Relaxed structures: NbIr5

In NbIr5, every Ir atom was replaced by Co or Cu. Each began in the structure of NbIr5, and the atoms and the lattice relaxed within its symmetry.

NbIr5 (Cmmm), relaxed in PBEsol:
{"group": "Cmmm", "cell": {"a": 3.867, "b": 11.597, "c": 3.87}, "sites": [["Ir", "2c", 0, 0.5, 0.5], ["Ir", "4i", 0, 0.3371, 0], ["Ir", "4j", 0, 0.1686, 0.5], ["Nb", "2a", 0, 0, 0]]}

NbIr5 (Cmmm), relaxed in r2SCAN+rVV10:
{"group": "Cmmm", "cell": {"a": 3.873, "b": 11.612, "c": 3.88}, "sites": [["Ir", "2c", 0, 0.5, 0.5], ["Ir", "4i", 0, 0.3374, 0], ["Ir", "4j", 0, 0.1688, 0.5], ["Nb", "2a", 0, 0, 0]]}

NbIr5 (Cmmm), relaxed in HSE12s:
{"group": "Cmmm", "cell": {"a": 3.858, "b": 11.536, "c": 3.866}, "sites": [["Ir", "2c", 0, 0.5, 0.5], ["Ir", "4i", 0, 0.3383, 0], ["Ir", "4j", 0, 0.1684, 0.5], ["Nb", "2a", 0, 0, 0]]}

NbIr5 (Cmmm), relaxed in HSE06:
{"group": "Cmmm", "cell": {"a": 3.868, "b": 11.568, "c": 3.875}, "sites": [["Ir", "2c", 0, 0.5, 0.5], ["Ir", "4i", 0, 0.3382, 0], ["Ir", "4j", 0, 0.1685, 0.5], ["Nb", "2a", 0, 0, 0]]}

NbCo5 (Cmmm), spin-polarized, relaxed in r2SCAN+rVV10:
{"group": "Cmmm", "cell": {"a": 3.55, "b": 10.986, "c": 3.567}, "sites": [["Co", "2c", 0, 0.5, 0.5], ["Co", "4i", 0, 0.3244, 0], ["Co", "4j", 0, 0.1749, 0.5], ["Nb", "2a", 0, 0, 0]]}

NbCu5 (Cmmm), unstable to distortion according to a learned potential, relaxed in PBEsol:
{"group": "Cmmm", "cell": {"a": 4.304, "b": 8.071, "c": 4.324}, "sites": [["Cu", "2c", 0, 0.5, 0.5], ["Cu", "4i", 0, 0.3302, 0], ["Cu", "4j", 0, 0.1747, 0.5], ["Nb", "2a", 0, 0, 0]]}

NbCu5 (Cmmm), unstable to distortion according to a learned potential, relaxed in r2SCAN+rVV10:
{"group": "Cmmm", "cell": {"a": 4.303, "b": 8.096, "c": 4.321}, "sites": [["Cu", "2c", 0, 0.5, 0.5], ["Cu", "4i", 0, 0.3303, 0], ["Cu", "4j", 0, 0.1755, 0.5], ["Nb", "2a", 0, 0, 0]]}

NbCu5 (Cmmm), unstable to distortion according to a learned potential, relaxed in HSE12s:
{"group": "Cmmm", "cell": {"a": 4.39, "b": 8.086, "c": 4.426}, "sites": [["Cu", "2c", 0, 0.5, 0.5], ["Cu", "4i", 0, 0.3304, 0], ["Cu", "4j", 0, 0.174, 0.5], ["Nb", "2a", 0, 0, 0]]}

NbCu5 (Cmmm), unstable to distortion according to a learned potential, relaxed in HSE06:
{"group": "Cmmm", "cell": {"a": 4.376, "b": 8.081, "c": 4.413}, "sites": [["Cu", "2c", 0, 0.5, 0.5], ["Cu", "4i", 0, 0.3304, 0], ["Cu", "4j", 0, 0.1735, 0.5], ["Nb", "2a", 0, 0, 0]]}

NbCo5 (Cmmm), held on the lattice of NbIr5, spin-polarized, relaxed in r2SCAN:
{"group": "Cmmm", "cell": {"a": 3.883, "b": 11.643, "c": 3.891}, "sites": [["Co", "2c", 0, 0.5, 0.5], ["Co", "4i", 0, 0.328, 0], ["Co", "4j", 0, 0.1736, 0.5], ["Nb", "2a", 0, 0, 0]]}

NbCo5 (Cmmm), held on the lattice of NbIr5, spin-polarized, relaxed in PBEsol:
{"group": "Cmmm", "cell": {"a": 3.867, "b": 11.597, "c": 3.87}, "sites": [["Co", "2c", 0, 0.5, 0.5], ["Co", "4i", 0, 0.3226, 0], ["Co", "4j", 0, 0.1772, 0.5], ["Nb", "2a", 0, 0, 0]]}

NbCo5 (Cmmm), held on the lattice of NbIr5, spin-polarized, relaxed in r2SCAN+rVV10:
{"group": "Cmmm", "cell": {"a": 3.873, "b": 11.612, "c": 3.88}, "sites": [["Co", "2c", 0, 0.5, 0.5], ["Co", "4i", 0, 0.328, 0], ["Co", "4j", 0, 0.1736, 0.5], ["Nb", "2a", 0, 0, 0]]}

NbCo5 (Cmmm), held on the lattice of NbIr5, spin-polarized, relaxed in HSE12s (doubtful):
{"group": "Cmmm", "cell": {"a": 3.858, "b": 11.535, "c": 3.867}, "sites": [["Co", "2c", 0, 0.5, 0.5], ["Co", "4i", 0, 0.3294, 0], ["Co", "4j", 0, 0.1725, 0.5], ["Nb", "2a", 0, 0, 0]]}
